Relaxed structures: CoGe2

A uniaxial stress strained CoGe2 along [100]. Positive strain is tensile. The atoms and the rest of the lattice relaxed, so that the only stress is the imposed one.

CoGe2 (Cmce), -2% uniaxial strain along [100], relaxed in r2SCAN (VASP):
{"group": "Cmce", "cell": {"a": 10.573, "b": 5.632, "c": 5.632}, "sites": [["Co", "8d", 0.1176, 0, 0], ["Ge", "8e", 0.25, 0.2491, 0.25], ["Ge", "8f", 0, 0.1577, 0.3422]]}

CoGe2 (Cmce), -2% uniaxial strain along [100], relaxed in PBEsol (GPAW):
{"group": "Cmce", "cell": {"a": 10.549, "b": 5.632, "c": 5.631}, "sites": [["Co", "8d", 0.1174, 0, 0], ["Ge", "8e", 0.25, 0.2472, 0.25], ["Ge", "8f", 0, 0.1574, 0.6576]]}

CoGe2 (Cmce), -1% uniaxial strain along [100], relaxed in r2SCAN (VASP):
{"group": "Cmce", "cell": {"a": 10.681, "b": 5.615, "c": 5.616}, "sites": [["Co", "8d", 0.1173, 0, 0], ["Ge", "8e", 0.25, 0.2487, 0.25], ["Ge", "8f", 0, 0.1581, 0.3418]]}

CoGe2 (Cmce), -1% uniaxial strain along [100], relaxed in PBEsol (GPAW):
{"group": "Cmce", "cell": {"a": 10.657, "b": 5.614, "c": 5.615}, "sites": [["Co", "8d", 0.1171, 0, 0], ["Ge", "8e", 0.25, 0.2477, 0.75], ["Ge", "8f", 0, 0.1579, 0.3419]]}

CoGe2 (Cmce), +1% uniaxial strain along [100], relaxed in r2SCAN (VASP):
{"group": "Cmce", "cell": {"a": 10.896, "b": 5.584, "c": 5.589}, "sites": [["Co", "8d", 0.1168, 0, 0], ["Ge", "8e", 0.25, 0.2481, 0.25], ["Ge", "8f", 0, 0.159, 0.3409]]}

CoGe2 (Cmce), +1% uniaxial strain along [100], relaxed in PBEsol (GPAW):
{"group": "Cmce", "cell": {"a": 10.872, "b": 5.582, "c": 5.587}, "sites": [["Co", "8d", 0.1166, 0, 0], ["Ge", "8e", 0.25, 0.2484, 0.75], ["Ge", "8f", 0, 0.1589, 0.3409]]}

CoGe2 (Cmce), +2% uniaxial strain along [100], relaxed in r2SCAN (VASP):
{"group": "Cmce", "cell": {"a": 11.004, "b": 5.57, "c": 5.576}, "sites": [["Co", "8d", 0.1166, 0, 0], ["Ge", "8e", 0.25, 0.2479, 0.25], ["Ge", "8f", 0, 0.1595, 0.3403]]}

CoGe2 (Cmce), +2% uniaxial strain along [100], relaxed in PBEsol (GPAW):
{"group": "Cmce", "cell": {"a": 10.98, "b": 5.567, "c": 5.574}, "sites": [["Co", "8d", 0.1164, 0, 0], ["Ge", "8e", 0.25, 0.2487, 0.75], ["Ge", "8f", 0, 0.1595, 0.3403]]}

CoGe2 (Cmce), +2% uniaxial strain along [100], other dimensions held, relaxed in r2SCAN (VASP):
{"group": "Cmce", "cell": {"a": 11.004, "b": 5.6, "c": 5.602}, "sites": [["Co", "8d", 0.1166, 0, 0], ["Ge", "8e", 0.25, 0.2479, 0.25], ["Ge", "8f", 0, 0.1595, 0.3404]]}

CoGe2 (Cmce), +2% uniaxial strain along [100], other dimensions held, relaxed in PBEsol (GPAW):
{"group": "Cmce", "cell": {"a": 10.98, "b": 5.597, "c": 5.601}, "sites": [["Co", "8d", 0.1163, 0, 0], ["Ge", "8e", 0.25, 0.2486, 0.75], ["Ge", "8f", 0, 0.1595, 0.3403]]}
